Relaxed structures: SiC

Films of SiC with (010) faces were cut to different thicknesses. Each has the bulk's composition, and bare surfaces. Indices refer to the conventional cell of the ordered crystal (Amm2). The in-plane lattice was held at the bulk's, and all atoms relaxed.

SiC (Amm2), relaxed in r2SCAN:
{"group": "Amm2", "cell": {"a": 3.089, "b": 6.308, "c": 8.962}, "sites": [["C", "2a", 0, 0, 0.1246], ["C", "2b", 0.5, 0, 0.4818], ["C", "4e", 0.5, 0.2241, 0.3836], ["Si", "2a", 0, 0, 0.6021], ["Si", "2b", 0.5, 0, 0.0029], ["Si", "4d", 0, 0.2261, 0.2607]]}

The (010) surface of SiC (Amm2), 6.3 Å film, relaxed in r2SCAN:
16
Lattice="8.9616 0 0 0 3.0888 0 0 0 18.9756" pbc="T T F"
Si 2.077 0 6.642
C 1.187 1.544 6.779
C 3.591 0 7.739
Si 7.819 0 7.756
C 0.03 1.544 7.802
Si 4.629 1.544 8.033
Si 2.115 0 9.249
C 0.957 1.544 9.206
Si 6.596 0 9.726
C 5.438 1.544 9.77
Si 0.148 1.544 10.942
Si 3.338 0 11.22
C 8.072 0 11.236
C 4.511 1.544 11.173
C 5.667 1.544 12.196
Si 6.558 0 12.333

The (010) surface of SiC (Amm2), 6.3 Å film, relaxed in PBEsol:
16
Lattice="8.9648 0 0 0 3.0851 0 0 0 18.9756" pbc="T T F"
Si 2.082 0 6.635
C 1.178 1.543 6.793
C 3.6 0 7.735
Si 7.815 0 7.78
C 0.035 1.543 7.818
Si 4.647 1.543 8.035
Si 2.116 0 9.219
C 0.94 1.543 9.18
Si 6.598 0 9.757
C 5.422 1.543 9.795
Si 0.164 1.543 10.94
Si 3.332 0 11.195
C 8.082 0 11.24
C 4.517 1.543 11.158
C 5.661 1.543 12.183
Si 6.565 0 12.341

The (010) surface of SiC (Amm2), 6.3 Å film, relaxed in r2SCAN+rVV10:
16
Lattice="8.9466 0 0 0 3.0869 0 0 0 18.9756" pbc="T T F"
Si 2.075 0 6.638
C 1.183 1.543 6.781
C 3.587 0 7.741
Si 7.798 0 7.757
C 0.025 1.543 7.802
Si 4.629 1.543 8.032
Si 2.114 0 9.242
C 0.956 1.543 9.201
Si 6.587 0 9.734
C 5.429 1.543 9.775
Si 0.156 1.543 10.943
Si 3.325 0 11.219
C 8.06 0 11.235
C 4.498 1.543 11.174
C 5.656 1.543 12.194
Si 6.549 0 12.338

The (010) surface of SiC (Amm2), 9.4 Å film, relaxed in r2SCAN:
24
Lattice="8.9616 0 0 0 3.0888 0 0 0 22.1172" pbc="T T F"
Si 2.093 0 6.69
C 1.206 1.544 6.83
Si 7.843 0 7.726
C 3.6 0 7.768
C 0.032 1.544 7.813
Si 4.654 1.544 8.019
Si 2.073 0 9.251
C 0.952 1.544 9.319
Si 6.627 0 9.637
C 5.516 1.544 9.725
Si 3.512 0 11.059
C 7.852 0 11.059
C 4.614 1.544 11.059
Si 8.924 1.544 11.059
C 5.516 1.544 12.392
Si 6.627 0 12.48
C 0.952 1.544 12.798
Si 2.073 0 12.866
Si 4.654 1.544 14.098
C 3.6 0 14.349
C 0.032 1.544 14.304
Si 7.843 0 14.391
C 1.206 1.544 15.288
Si 2.093 0 15.428

The (010) surface of SiC (Amm2), 9.4 Å film, relaxed in PBEsol:
24
Lattice="8.9648 0 0 0 3.0851 0 0 0 22.1172" pbc="T T F"
Si 2.097 0 6.693
C 1.199 1.543 6.858
Si 7.839 0 7.738
C 3.612 0 7.768
C 0.046 1.543 7.858
Si 4.67 1.543 8.026
Si 2.079 0 9.237
C 0.94 1.543 9.295
Si 6.622 0 9.649
C 5.503 1.543 9.748
Si 3.503 0 11.059
C 7.862 0 11.059
C 4.615 1.543 11.059
Si 8.936 1.543 11.059
C 5.503 1.543 12.369
Si 6.622 0 12.469
C 0.94 1.543 12.823
Si 2.079 0 12.88
Si 4.67 1.543 14.091
C 3.612 0 14.349
C 0.046 1.543 14.259
Si 7.839 0 14.38
C 1.199 1.543 15.259
Si 2.097 0 15.424

The (010) surface of SiC (Amm2), 9.4 Å film, relaxed in r2SCAN+rVV10:
24
Lattice="8.9466 0 0 0 3.0869 0 0 0 22.1172" pbc="T T F"
Si 2.091 0 6.685
C 1.203 1.543 6.832
Si 7.823 0 7.725
C 3.595 0 7.77
C 0.028 1.543 7.812
Si 4.652 1.543 8.019
Si 2.072 0 9.248
C 0.951 1.543 9.318
Si 6.616 0 9.64
C 5.506 1.543 9.728
Si 3.504 0 11.059
C 7.843 0 11.059
C 4.605 1.543 11.059
Si 8.913 1.543 11.059
C 5.506 1.543 12.389
Si 6.616 0 12.477
C 0.951 1.543 12.8
Si 2.072 0 12.869
Si 4.652 1.543 14.098
C 3.595 0 14.347
C 0.028 1.543 14.305
Si 7.823 0 14.392
C 1.203 1.543 15.286
Si 2.091 0 15.432

The (010) surface of SiC (Amm2), 12.6 Å film, relaxed in r2SCAN:
32
Lattice="8.9616 0 0 0 3.0888 0 0 0 25.2589" pbc="T T F"
Si 2.106 0 6.687
C 1.216 1.544 6.833
Si 7.86 0 7.749
C 3.618 0 7.763
C 0.048 1.544 7.825
Si 4.668 1.544 8.029
Si 2.09 0 9.23
C 0.962 1.544 9.331
Si 6.627 0 9.648
C 5.526 1.544 9.752
Si 3.527 0 11.012
C 7.839 0 11.078
C 4.616 1.544 11.087
Si 8.921 1.544 11.08
Si 6.585 0 12.494
C 5.484 1.544 12.481
Si 2.104 0 12.765
C 1.003 1.544 12.778
C 3.358 0 14.181
Si 8.007 0 14.247
C 0.135 1.544 14.172
Si 4.441 1.544 14.179
C 1.046 1.544 15.507
Si 2.146 0 15.611
C 5.443 1.544 15.928
Si 6.571 0 16.029
Si 0.187 1.544 17.23
C 4.529 1.544 17.434
Si 3.379 0 17.51
C 8.099 0 17.496
C 5.697 1.544 18.426
Si 6.586 0 18.572

The (010) surface of SiC (Amm2), 12.6 Å film, relaxed in PBEsol:
32
Lattice="8.9648 0 0 0 3.0851 0 0 0 25.2589" pbc="T T F"
Si 2.109 0 6.695
C 1.211 1.543 6.869
C 3.624 0 7.776
Si 7.861 0 7.768
C 0.063 1.543 7.879
Si 4.674 1.543 8.056
Si 2.097 0 9.224
C 0.952 1.543 9.314
Si 6.625 0 9.665
C 5.518 1.543 9.785
Si 3.523 0 11.015
C 7.848 0 11.086
C 4.621 1.543 11.102
Si 8.933 1.543 11.082
Si 6.582 0 12.493
C 5.477 1.543 12.473
Si 2.1 0 12.766
C 0.994 1.543 12.786
C 3.366 0 14.173
Si 8.006 0 14.244
C 0.139 1.543 14.157
Si 4.45 1.543 14.177
C 1.035 1.543 15.474
Si 2.143 0 15.594
C 5.434 1.543 15.945
Si 6.58 0 16.035
Si 0.191 1.543 17.203
C 4.545 1.543 17.38
Si 3.379 0 17.491
C 8.107 0 17.483
C 5.693 1.543 18.39
Si 6.592 0 18.564

The (010) surface of SiC (Amm2), 12.6 Å film, relaxed in r2SCAN+rVV10:
32
Lattice="8.9466 0 0 0 3.0869 0 0 0 25.2589" pbc="T T F"
Si 2.103 0 6.686
C 1.212 1.543 6.836
Si 7.84 0 7.749
C 3.613 0 7.766
C 0.043 1.543 7.825
Si 4.665 1.543 8.032
Si 2.086 0 9.23
C 0.96 1.543 9.332
Si 6.618 0 9.652
C 5.518 1.543 9.756
Si 3.519 0 11.012
C 7.828 0 11.08
C 4.607 1.543 11.088
Si 8.91 1.543 11.082
Si 6.574 0 12.494
C 5.475 1.543 12.48
Si 2.101 0 12.765
C 1.001 1.543 12.779
C 3.355 0 14.179
Si 7.992 0 14.247
C 0.134 1.543 14.171
Si 4.436 1.543 14.177
C 1.044 1.543 15.503
Si 2.145 0 15.607
C 5.434 1.543 15.927
Si 6.56 0 16.029
Si 0.192 1.543 17.227
C 4.517 1.543 17.434
Si 3.367 0 17.51
C 8.087 0 17.492
C 5.686 1.543 18.423
Si 6.577 0 18.573

The (010) surface of SiC (Amm2), 15.7 Å film, relaxed in r2SCAN:
40
Lattice="8.9616 0 0 0 3.0888 0 0 0 28.4006" pbc="T T F"
Si 2.111 0 6.687
C 1.22 1.544 6.835
Si 7.861 0 7.738
C 3.622 0 7.763
C 0.048 1.544 7.816
Si 4.674 1.544 8.028
Si 2.094 0 9.231
C 0.973 1.544 9.337
Si 6.634 0 9.637
C 5.533 1.544 9.751
Si 3.532 0 11.012
C 7.847 0 11.061
C 4.62 1.544 11.088
Si 8.93 1.544 11.083
Si 6.594 0 12.476
C 5.488 1.544 12.49
Si 2.117 0 12.769
C 1.02 1.544 12.8
C 3.342 0 14.2
Si 8.028 0 14.2
C 0.145 1.544 14.2
Si 4.434 1.544 14.2
Si 2.117 0 15.632
C 1.02 1.544 15.601
Si 6.594 0 15.925
C 5.488 1.544 15.911
C 7.847 0 17.339
C 4.62 1.544 17.313
Si 8.93 1.544 17.317
Si 3.532 0 17.389
C 5.533 1.544 18.649
Si 6.634 0 18.764
C 0.973 1.544 19.064
Si 2.094 0 19.17
Si 4.674 1.544 20.373
C 3.622 0 20.637
C 0.048 1.544 20.585
Si 7.861 0 20.663
C 1.22 1.544 21.565
Si 2.111 0 21.714

The (010) surface of SiC (Amm2), 15.7 Å film, relaxed in PBEsol:
40
Lattice="8.9648 0 0 0 3.0851 0 0 0 28.4006" pbc="T T F"
Si 2.117 0 6.704
C 1.217 1.543 6.883
C 3.631 0 7.782
Si 7.866 0 7.764
C 0.067 1.543 7.887
Si 4.68 1.543 8.063
Si 2.104 0 9.23
C 0.963 1.543 9.325
Si 6.63 0 9.659
C 5.522 1.543 9.793
Si 3.528 0 11.021
C 7.857 0 11.073
C 4.625 1.543 11.111
Si 8.941 1.543 11.094
Si 6.591 0 12.479
C 5.479 1.543 12.487
Si 2.111 0 12.776
C 1.01 1.543 12.82
C 3.348 0 14.2
Si 8.029 0 14.2
C 0.151 1.543 14.2
Si 4.442 1.543 14.2
Si 2.111 0 15.624
C 1.01 1.543 15.581
Si 6.591 0 15.921
C 5.479 1.543 15.913
C 7.857 0 17.327
C 4.625 1.543 17.29
Si 8.941 1.543 17.306
Si 3.528 0 17.379
C 5.522 1.543 18.608
Si 6.63 0 18.742
C 0.963 1.543 19.076
Si 2.104 0 19.171
Si 4.68 1.543 20.338
C 0.067 1.543 20.514
C 3.631 0 20.618
Si 7.866 0 20.637
C 1.217 1.543 21.518
Si 2.117 0 21.697

The (010) surface of SiC (Amm2), 15.7 Å film, relaxed in r2SCAN+rVV10:
40
Lattice="8.9466 0 0 0 3.0869 0 0 0 28.4006" pbc="T T F"
Si 2.109 0 6.687
C 1.217 1.543 6.84
Si 7.841 0 7.739
C 3.617 0 7.769
C 0.043 1.543 7.816
Si 4.67 1.543 8.032
Si 2.091 0 9.232
C 0.971 1.543 9.341
Si 6.625 0 9.643
C 5.524 1.543 9.757
Si 3.525 0 11.014
C 7.836 0 11.065
C 4.612 1.543 11.091
Si 8.918 1.543 11.087
Si 6.583 0 12.477
C 5.479 1.543 12.491
Si 2.113 0 12.77
C 1.019 1.543 12.801
C 3.338 0 14.2
Si 8.013 0 14.2
C 0.145 1.543 14.2
Si 4.429 1.543 14.2
Si 2.113 0 15.63
C 1.019 1.543 15.599
Si 6.583 0 15.924
C 5.479 1.543 15.909
C 7.836 0 17.336
C 4.612 1.543 17.309
Si 8.918 1.543 17.314
Si 3.525 0 17.387
C 5.524 1.543 18.643
Si 6.625 0 18.758
C 0.971 1.543 19.06
Si 2.091 0 19.168
Si 4.67 1.543 20.368
C 3.617 0 20.631
C 0.043 1.543 20.584
Si 7.841 0 20.661
C 1.217 1.543 21.561
Si 2.109 0 21.714
